Trigonal CrFeTe2 from first principles

The starting structure is that of CrTe (P6_3/mmc), with 1/2 of the Cr replaced by Fe in one ordered arrangement.

How was it computed?
The geometry is from PBEsol (VASP, 500 eV cutoff) under symmetry constraints. Values from the machine-learned potential SevenNet-0 follow a separate relaxation.

Computing times, on virtual CPUs of a shared server
Method | k-points | One run
PBEsol (VASP) | 11×11×7 | 75 s on 4 CPUs
SevenNet-0 | n/a | under 1 s on 1 CPU
One run is the wall time to compute the 4-atom cell from scratch, at fixed geometry with those k-points, plus any analysis of its bands, orbitals and charges, which differs between methods.

The density of states is a broadened average over interpolated bands, and can be 20% or more from the value at the Fermi level itself. The Fermi velocity is from interpolated bands, which at times puts it 10 to 20% too low. The spins were started parallel, and another order may lie lower.

Where are the atoms?
The crystal is trigonal (P-3m1). Its primitive cell in POSCAR format:
CrFeTe2
1.0
4.0057 0 0
-2.0029 3.4691 0
0 0 5.3305
Cr Fe Te
1 1 2
Direct
0 0 0
0 0 0.5
0.6667 0.3333 0.2721
0.3333 0.6667 0.7279

What does the calculation predict?
Property | Method and value
Formation energy (eV/atom) | PBEsol gives 0.012, SevenNet-0 gives −0.045
Spin moment per atom (μB) | PBEsol gives 1.01
Volume per atom (Å³) | PBEsol gives 18.52, SevenNet-0 gives 20.24
Bulk modulus (GPa) | SevenNet-0 gives 32
Density of states at E_F (states/eV per atom) | PBEsol gives 0.48
Mean Fermi velocity (10⁵ m/s) | PBEsol gives 3.9

It has no band gap in PBEsol, and the states at the Fermi level are mainly Fe d and Cr d. In Quantum ESPRESSO, PBEsol gives a formation energy of 0.057 eV/atom.

What is known of its stability?
At 0 K, SevenNet-0 finds a vibration that is very soft or unstable.